Relaxed structures: U3Pd3Sb4

The amount of Si in U3Pd3Sb4 was varied, by putting it in place of one Sb atom in cells of 40 and 20 atoms. In each cell the atoms and the lattice relaxed.

U3Pd3Sb4 (I-43d), spin-polarized, relaxed in PBEsol (our DFT code):
{"group": "I-43d", "cell": {"a": 9.586}, "sites": [["Pd", "12a", 0, 0.25, 0.375], ["Sb", "16c", 0.0884, 0.4116, 0.5884], ["U", "12b", 0, 0.25, 0.875]]}

U3Pd3Sb4 (I-43d), spin-polarized, relaxed in r2SCAN (VASP):
{"group": "I-43d", "cell": {"a": 9.754}, "sites": [["Pd", "12a", 0, 0.25, 0.375], ["Sb", "16c", 0.0857, 0.4143, 0.5857], ["U", "12b", 0, 0.25, 0.875]]}

U3Pd3Sb4 (I-43d), spin-polarized, relaxed in HISS (our DFT code):
{"group": "I-43d", "cell": {"a": 9.699}, "sites": [["Pd", "12a", 0, 0.25, 0.375], ["Sb", "16c", 0.0851, 0.4149, 0.5851], ["U", "12b", 0, 0.25, 0.875]]}

U3Pd3Sb4 (I-43d), spin-polarized, relaxed in HSE06 (our DFT code):
{"group": "I-43d", "cell": {"a": 9.701}, "sites": [["Pd", "12a", 0, 0.25, 0.375], ["Sb", "16c", 0.0858, 0.4142, 0.5858], ["U", "12b", 0, 0.25, 0.875]]}

Si substituting for Sb in U3Pd3Sb4 (I-43d), 6.25% Si, spin-polarized, relaxed in PBEsol (our DFT code):
{"group": "R3", "cell": {"a": 13.487, "c": 16.605}, "sites": [["Pd", "9b", 0.1663, 0.4567, 0.9583], ["Pd", "9b", 0.1664, 0.7095, 0.7092], ["Pd", "9b", 0.1674, 0.7098, 0.2083], ["Pd", "9b", 0.1744, 0.4716, 0.4589], ["Sb", "3a", 0, 0, 0.0884], ["Sb", "3a", 0, 0, 0.3386], ["Sb", "3a", 0, 0, 0.588], ["Sb", "9b", 0.1062, 0.3927, 0.3049], ["Sb", "9b", 0.1062, 0.3906, 0.8041], ["Sb", "9b", 0.1075, 0.7155, 0.054], ["Sb", "9b", 0.109, 0.7167, 0.5539], ["Si", "3a", 0, 0, 0.8356], ["U", "9b", 0.0384, 0.8335, 0.7092], ["U", "9b", 0.0407, 0.2017, 0.9551], ["U", "9b", 0.0415, 0.8335, 0.2085], ["U", "9b", 0.0424, 0.2098, 0.4586]]}

Si substituting for Sb in U3Pd3Sb4 (I-43d), 12.5% Si, spin-polarized, relaxed in PBEsol (our DFT code):
{"group": "R3", "cell": {"a": 13.424, "c": 8.294}, "sites": [["Pd", "9b", 0.037, 0.8409, 0.0845], ["Pd", "9b", 0.0444, 0.2108, 0.5852], ["Sb", "3a", 0, 0, 0.6758], ["Sb", "9b", 0.0469, 0.771, 0.7771], ["Sb", "9b", 0.0498, 0.2743, 0.2742], ["Si", "3a", 0, 0, 0.1721], ["U", "9b", 0.167, 0.4619, 0.5849], ["U", "9b", 0.1717, 0.7078, 0.078]]}
